Relaxed structures: BaSrAg2Sb2

In BaSrAg2Sb2, every Ag atom was replaced by Li, In or Hg. Each began in the structure of BaSrAg2Sb2, and the atoms and the lattice relaxed within its symmetry.

BaSrAg2Sb2 (P-3m1), relaxed in PBEsol (VASP):
{"group": "P-3m1", "cell": {"a": 4.764, "c": 8.8}, "sites": [["Ag", "2d", "1/3", "2/3", 0.2699], ["Ba", "1a", 0, 0, 0], ["Sb", "2d", "1/3", "2/3", 0.7414], ["Sr", "1b", 0, 0, 0.5]]}

BaSrLi2Sb2 (P-3m1), relaxed in r2SCAN (VASP):
{"group": "P-3m1", "cell": {"a": 4.868, "c": 8.793}, "sites": [["Ba", "1a", 0, 0, 0], ["Li", "2d", "1/3", "2/3", 0.2791], ["Sb", "2d", "1/3", "2/3", 0.7359], ["Sr", "1b", 0, 0, 0.5]]}

BaSrLi2Sb2 (P-3m1), relaxed in PBEsol (VASP):
{"group": "P-3m1", "cell": {"a": 4.837, "c": 8.535}, "sites": [["Ba", "1a", 0, 0, 0], ["Li", "2d", "1/3", "2/3", 0.2847], ["Sb", "2d", "1/3", "2/3", 0.7354], ["Sr", "1b", 0, 0, 0.5]]}

BaSrIn2Sb2 (P-3m1), relaxed in PBEsol (VASP):
{"group": "P-3m1", "cell": {"a": 4.673, "c": 10.63}, "sites": [["Ba", "1a", 0, 0, 0], ["In", "2d", "1/3", "2/3", 0.1974], ["Sb", "2d", "1/3", "2/3", 0.6874], ["Sr", "1b", 0, 0, 0.5]]}

BaSrHg2Sb2 (P-3m1), unstable to distortion according to a learned potential, relaxed in PBEsol (VASP):
{"group": "P-3m1", "cell": {"a": 5.147, "c": 7.99}, "sites": [["Ba", "1a", 0, 0, 0], ["Hg", "2d", "1/3", "2/3", 0.3139], ["Sb", "2d", "1/3", "2/3", 0.7403], ["Sr", "1b", 0, 0, 0.5]]}

BaSrIn2Sb2 (P-3m1), held on the lattice of BaSrAg2Sb2, relaxed in r2SCAN (VASP):
{"group": "P-3m1", "cell": {"a": 4.822, "c": 8.984}, "sites": [["Ba", "1a", 0, 0, 0], ["In", "2d", "1/3", "2/3", 0.325], ["Sb", "2d", "1/3", "2/3", 0.7955], ["Sr", "1b", 0, 0, 0.5]]}

BaSrIn2Sb2 (P-3m1), held on the lattice of BaSrAg2Sb2, relaxed in PBEsol (VASP):
{"group": "P-3m1", "cell": {"a": 4.764, "c": 8.792}, "sites": [["Ba", "1a", 0, 0, 0], ["In", "2d", "1/3", "2/3", 0.3234], ["Sb", "2d", "1/3", "2/3", 0.7943], ["Sr", "1b", 0, 0, 0.5]]}
